Relaxed structures: Al4C3

Biaxial strain was applied to Al4C3 in the (10-10) plane. Positive strain is tensile. The atoms and the rest of the lattice relaxed, so that the only stress is the imposed one.

Al4C3 (R-3m), -3% biaxial strain in the (10-10) plane, relaxed in r2SCAN (VASP):
{"group": "C2/m", "cell": {"a": 5.869, "b": 3.234, "c": 8.303, "beta": 103.92}, "sites": [["Al", "4i", 0.1257, 0, 0.3898], ["Al", "4i", 0.2026, 0.5, 0.1188], ["C", "2a", 0, 0, 0], ["C", "4i", 0.2144, 0, 0.6491]]}

Al4C3 (R-3m), -3% biaxial strain in the (10-10) plane, relaxed in PBEsol (Quantum ESPRESSO):
{"group": "C2/m", "cell": {"a": 5.88, "b": 3.237, "c": 8.321, "beta": 103.9}, "sites": [["Al", "4i", 0.1253, 0, 0.389], ["Al", "4i", 0.2029, 0.5, 0.1188], ["C", "2a", 0, 0, 0], ["C", "4i", 0.2141, 0, 0.6489]]}

Al4C3 (R-3m), -3% biaxial strain in the (10-10) plane, other dimensions held, relaxed in r2SCAN (VASP):
{"group": "C2/m", "cell": {"a": 5.775, "b": 3.234, "c": 8.286, "beta": 103.44}, "sites": [["Al", "4i", 0.1274, 0, 0.3898], ["Al", "4i", 0.2042, 0.5, 0.1188], ["C", "2a", 0, 0, 0], ["C", "4i", 0.2147, 0, 0.6495]]}

Al4C3 (R-3m), -3% biaxial strain in the (10-10) plane, other dimensions held, relaxed in PBEsol (Quantum ESPRESSO):
{"group": "C2/m", "cell": {"a": 5.78, "b": 3.237, "c": 8.304, "beta": 103.42}, "sites": [["Al", "4i", 0.1271, 0, 0.3891], ["Al", "4i", 0.2045, 0.5, 0.1188], ["C", "2a", 0, 0, 0], ["C", "4i", 0.2145, 0, 0.6493]]}
